Relaxed structures: Ag

Shear strain was applied to pure Ag between [001] and [110]. The strain is the decrease of the right angle between them, in hundredths of a radian. Only the atoms relaxed in the strained cells.

Ag (Fm-3m), relaxed in PBE+SOC (SIESTA):
{"group": "Fm-3m", "cell": {"a": 4.137}, "sites": [["Ag", "4a", 0, 0, 0]]}

Ag (Fm-3m), +1.5% shear strain between [001] and [110], relaxed in PBEsol (our DFT code):
{"group": "C2/m", "cell": {"a": 4.928, "b": 2.866, "c": 2.866, "beta": 124.69}, "sites": [["Ag", "2a", 0, 0, 0]]}

Ag (Fm-3m), +1.5% shear strain between [001] and [110], relaxed in PBE (VASP):
{"group": "C2/m", "cell": {"a": 5.042, "b": 2.932, "c": 2.932, "beta": 124.69}, "sites": [["Ag", "2a", 0, 0, 0]]}

Ag (Fm-3m), +1.5% shear strain between [001] and [110], relaxed in r2SCAN (our DFT code):
{"group": "C2/m", "cell": {"a": 4.994, "b": 2.904, "c": 2.904, "beta": 124.69}, "sites": [["Ag", "2a", 0, 0, 0]]}

Ag (Fm-3m), +1.5% shear strain between [001] and [110], relaxed in PBE+SOC (SIESTA):
{"group": "C2/m", "cell": {"a": 5.03, "b": 2.925, "c": 2.925, "beta": 124.69}, "sites": [["Ag", "2a", 0, 0, 0]]}

Ag (Fm-3m), +3% shear strain between [001] and [110], relaxed in PBEsol (our DFT code):
{"group": "C2/m", "cell": {"a": 4.893, "b": 2.866, "c": 2.866, "beta": 124.11}, "sites": [["Ag", "2a", 0, 0, 0]]}

Ag (Fm-3m), +3% shear strain between [001] and [110], relaxed in PBE (VASP):
{"group": "C2/m", "cell": {"a": 5.006, "b": 2.932, "c": 2.932, "beta": 124.11}, "sites": [["Ag", "2a", 0, 0, 0]]}

Ag (Fm-3m), +3% shear strain between [001] and [110], relaxed in r2SCAN (our DFT code):
{"group": "C2/m", "cell": {"a": 4.958, "b": 2.904, "c": 2.904, "beta": 124.11}, "sites": [["Ag", "2a", 0, 0, 0]]}

Ag (Fm-3m), +3% shear strain between [001] and [110], relaxed in PBE+SOC (SIESTA):
{"group": "C2/m", "cell": {"a": 4.995, "b": 2.925, "c": 2.925, "beta": 124.11}, "sites": [["Ag", "2a", 0, 0, 0]]}

Ag (Fm-3m), +4.5% shear strain between [001] and [110], relaxed in PBEsol (our DFT code):
{"group": "C2/m", "cell": {"a": 4.858, "b": 2.866, "c": 2.866, "beta": 123.54}, "sites": [["Ag", "2a", 0, 0, 0]]}

Ag (Fm-3m), +4.5% shear strain between [001] and [110], relaxed in PBE (VASP):
{"group": "C2/m", "cell": {"a": 4.971, "b": 2.932, "c": 2.933, "beta": 123.54}, "sites": [["Ag", "2a", 0, 0, 0]]}

Ag (Fm-3m), +4.5% shear strain between [001] and [110], relaxed in r2SCAN (our DFT code):
{"group": "C2/m", "cell": {"a": 4.923, "b": 2.904, "c": 2.904, "beta": 123.54}, "sites": [["Ag", "2a", 0, 0, 0]]}

Ag (Fm-3m), +4.5% shear strain between [001] and [110], relaxed in PBE+SOC (SIESTA):
{"group": "C2/m", "cell": {"a": 4.959, "b": 2.925, "c": 2.926, "beta": 123.54}, "sites": [["Ag", "2a", 0, 0, 0]]}
